Relaxed structures: RhNi4

Films of RhNi4 were cut with (001) or (101) faces. Each has the bulk's composition, and bare surfaces. Indices refer to the conventional cell of the ordered crystal (I4/mmm). On the cubic axes of the simpler crystal in which Ni and Rh aren't told apart, (001) is of the type {100} and (101) is of the type {551}. The in-plane lattice was held at the bulk's, and all atoms relaxed.

RhNi4 (I4/mmm), spin-polarized, relaxed in r2SCAN:
{"group": "I4/mmm", "cell": {"a": 2.548, "c": 17.471}, "sites": [["Ni", "4e", 0, 0, 0.2025], ["Ni", "4e", 0, 0, 0.3941], ["Rh", "2a", 0, 0, 0]]}

The (001) surface of RhNi4 (I4/mmm), 8.7 Å film, spin-polarized, relaxed in r2SCAN:
5
Lattice="2.5479 0 0 0 2.5479 0 0 0 20.0379" pbc="T T F"
Ni 1.274 1.274 6.544
Ni 0 0 8.148
Rh 1.274 1.274 10.019
Ni 0 0 11.89
Ni 1.274 1.274 13.493

The (001) surface of RhNi4 (I4/mmm), 8.7 Å film, spin-polarized, relaxed in PBEsol:
5
Lattice="2.531 0 0 0 2.531 0 0 0 20.0379" pbc="T T F"
Ni 1.266 1.266 6.559
Ni 0 0 8.163
Rh 1.266 1.266 10.019
Ni 0 0 11.875
Ni 1.266 1.266 13.478

The (101) surface of RhNi4 (I4/mmm), 10.0 Å film, spin-polarized, relaxed in r2SCAN:
20
Lattice="2.5479 0 0 -1.2739 8.8275 0 0 0 22.4889" pbc="T T F"
Ni 1.274 1.705 6.643
Ni 1.274 4.92 7.123
Rh 1.274 8.493 7.377
Ni 0 3.156 8.054
Ni 0 6.458 8.438
Ni 1.274 1.253 8.985
Ni 1.274 4.625 9.539
Rh 1.274 8.045 9.955
Ni 0 2.743 10.514
Ni 0 6.106 11.018
Ni 1.274 0.89 11.471
Ni 1.274 4.254 11.975
Rh 1.274 7.779 12.534
Ni 0 2.372 12.95
Ni 0 5.744 13.504
Ni 1.274 0.539 14.051
Ni 1.274 3.841 14.435
Rh 1.274 7.331 15.112
Ni 0 2.077 15.365
Ni 0 5.291 15.845

The (101) surface of RhNi4 (I4/mmm), 10.0 Å film, spin-polarized, relaxed in PBEsol:
20
Lattice="2.531 0 0 -1.2655 8.7875 0 0 0 22.4889" pbc="T T F"
Ni 1.266 1.672 6.688
Ni 1.266 4.89 7.153
Rh 1.266 8.427 7.402
Ni 0 3.119 8.084
Ni 0 6.441 8.451
Ni 1.266 1.235 9.016
Ni 1.266 4.604 9.534
Rh 1.266 8.018 9.966
Ni 0 2.736 10.52
Ni 0 6.079 11.017
Ni 1.266 0.886 11.472
Ni 1.266 4.229 11.969
Rh 1.266 7.734 12.523
Ni 0 2.361 12.955
Ni 0 5.73 13.473
Ni 1.266 0.524 14.038
Ni 1.266 3.846 14.405
Rh 1.266 7.325 15.087
Ni 0 2.075 15.336
Ni 0 5.293 15.801
